Orthorhombic Ta3NbNi2 from first principles

Ta3NbNi2 was built from Ta2Ni (I4/mcm) by replacing 25% of the Ta by Nb in an ordered pattern.

Our DFT code relaxed the cell in r2SCAN, with our DFT code's soft PAW datasets, plane waves to 500 eV, Gaussian smearing of 0.1 eV. That geometry also served for all-electron LDA (FLEUR). A copy was also relaxed with PBEsol (our DFT code) and the machine-learned potential MACE-MPA-0.

Computing times, on virtual CPUs of a shared AMD EPYC server
Method | k-points | One run
r2SCAN (our DFT code) | 9×9×9 | 85 s on 1 CPU
PBEsol (our DFT code) | 9×9×9 | 54 s on 1 CPU
LDA (FLEUR) | 9×9×9 | not given
MACE-MPA-0 | n/a | under 1 s on 1 CPU
One run is the wall time to compute the 6-atom cell from scratch, at fixed geometry with those k-points, plus any analysis of its bands, orbitals and charges, which differs between methods.

The properties listed below are for a state with no moment on Ni. The density of states is a broadened average over interpolated bands, and can be 20% or more from the value at the Fermi level itself.

The crystal is orthorhombic (Fmm2). Its primitive cell in extended XYZ format, in Å:
6
Lattice="-3.1097 3.1097 2.4229 3.1097 -3.1097 2.4229 3.083 3.083 -2.4229" pbc="T T T"
Ni 0.001 0.001 3.634
Ni 0.001 0.001 1.211
Nb 4.071 0.962 0
Ta -0.993 2.117 2.423
Ta 2.108 0.978 2.423
Ta 0.978 2.108 0

Property | Method and value
Formation energy (eV/atom) | r2SCAN gives −0.228, PBEsol gives −0.234, MACE-MPA-0 gives −0.218
Volume per atom (Å³) | r2SCAN gives 15.49, PBEsol gives 15.23, MACE-MPA-0 gives 15.83
Bulk modulus (GPa) | PBEsol gives 227, MACE-MPA-0 gives 225
Density of states within 0.4 eV of E_F (states/eV per atom) | r2SCAN gives 0.88, PBEsol gives 0.95, LDA gives 0.98
Shear modulus (GPa) | PBEsol gives 83, MACE-MPA-0 gives 58
Debye temperature from elasticity (K) | PBEsol gives 333, MACE-MPA-0 gives 281

It has no band gap in r2SCAN.

At 0 K, r2SCAN finds no imaginary vibration at the zone centre.